Relaxed structures: NaInBr4

A uniaxial stress strained NaInBr4 along [11-20]. Positive strain is tensile. The atoms and the rest of the lattice relaxed, so that the only stress is the imposed one.

NaInBr4 (P3m1), -0.5% uniaxial strain along [11-20], relaxed in PBE+D3(BJ):
{"group": "Cm", "cell": {"a": 7.207, "b": 4.132, "c": 11.099, "beta": 90.19}, "sites": [["Br", "2a", 0.0002, 0, 0.515], ["Br", "2a", 0.1655, 0.5, 0.2386], ["Br", "2a", 0.1674, 0.5, 0.7207], ["Br", "2a", 0.3335, 0, 0.0217], ["In", "2a", 0.333, 0, 0.3773], ["Na", "2a", 0.0004, 0, 0.8767]]}

NaInBr4 (P3m1), -1% uniaxial strain along [11-20], relaxed in PBE+D3(BJ):
{"group": "Cm", "cell": {"a": 7.221, "b": 4.112, "c": 11.12, "beta": 90.34}, "sites": [["Br", "2a", 0.0003, 0, 0.515], ["Br", "2a", 0.1643, 0.5, 0.2384], ["Br", "2a", 0.1683, 0.5, 0.7208], ["Br", "2a", 0.3337, 0, 0.0218], ["In", "2a", 0.3326, 0, 0.3772], ["Na", "2a", 0.0008, 0, 0.8767]]}

NaInBr4 (P3m1), -1.5% uniaxial strain along [11-20], relaxed in PBE+D3(BJ):
{"group": "Cm", "cell": {"a": 7.236, "b": 4.091, "c": 11.134, "beta": 90.6}, "sites": [["Br", "2a", 0.0006, 0, 0.5151], ["Br", "2a", 0.1628, 0.5, 0.2383], ["Br", "2a", 0.1687, 0.5, 0.7208], ["Br", "2a", 0.3341, 0, 0.0218], ["In", "2a", 0.3324, 0, 0.3773], ["Na", "2a", 0.0013, 0, 0.8767]]}

NaInBr4 (P3m1), -1.5% uniaxial strain along [11-20], other dimensions held, relaxed in PBE+D3(BJ):
{"group": "Cm", "cell": {"a": 7.193, "b": 4.091, "c": 11.078, "beta": 90.0}, "sites": [["Br", "2a", 0.1639, 0.5, 0.7623], ["Br", "2a", 0.1691, 0.5, 0.279], ["Br", "2a", 0.3339, 0, 0.9782], ["Br", "2a", 0.4995, 0.5, 0.4844], ["In", "2a", 0.3318, 0, 0.6227], ["Na", "2a", 0.0018, 0, 0.1234]]}
